Crystal record: Ag3CuPd2Sn2 (Amm2)

Ag3CuPd2Sn2 was derived from Ag3CuNi2Sn2 (Amm2; itself made from Ni3Sn by substitution) by replacing Ni by Pd.

Structure relaxed by PBEsol in a DFT program. Relaxed separately: the machine-learned potential PET-OMat-S.

Computing times, on virtual CPUs of a shared Intel Xeon (Granite Rapids) server
Method | k-points | One run
PBEsol | 8×7×7 | 3.1 min on 1 CPU
r2SCAN | 8×7×7 | 3.7 min on 1 CPU
PET-OMat-S | n/a | under 1 s on 1 CPU
One run is the wall time to compute the 8-atom cell from scratch, at fixed geometry with those k-points, plus any analysis of its bands, orbitals and charges, which differs between methods.

The density of states is a broadened average over interpolated bands, and can be 20% or more from the value at the Fermi level itself. In a related crystal, the density of states at E_F still moved on a denser k-mesh.

The crystal is orthorhombic (Amm2). Its primitive cell in JSON:
{"lattice_angstrom": [[4.5771, 0.0, 0.0], [0.0, 2.9542, 4.8996], [0.0, -2.9542, 4.8996]], "species": ["Pd", "Pd", "Cu", "Ag", "Ag", "Ag", "Sn", "Sn"], "fractional": [[0.5, 0.1691, 0.6557], [0.5, 0.6557, 0.1691], [0.5, 0.1558, 0.1558], [0.0, 0.8392, 0.8392], [0.0, 0.3246, 0.8522], [0.0, 0.8522, 0.3246], [0.5, 0.6637, 0.6637], [0.0, 0.3397, 0.3397]]}

At 0 K, PET-OMat-S finds no imaginary vibration in a supercell of 64 atoms.

Method | Formation energy (eV/atom) | Volume per atom (Å³) | Bulk modulus (GPa) | Density of states at E_F (states/eV per atom)
PBEsol | −0.177 | 16.56 | n/a | 0.35
PET-OMat-S | −0.155 | 17.48 | 101 | n/a

It has no band gap in PBEsol.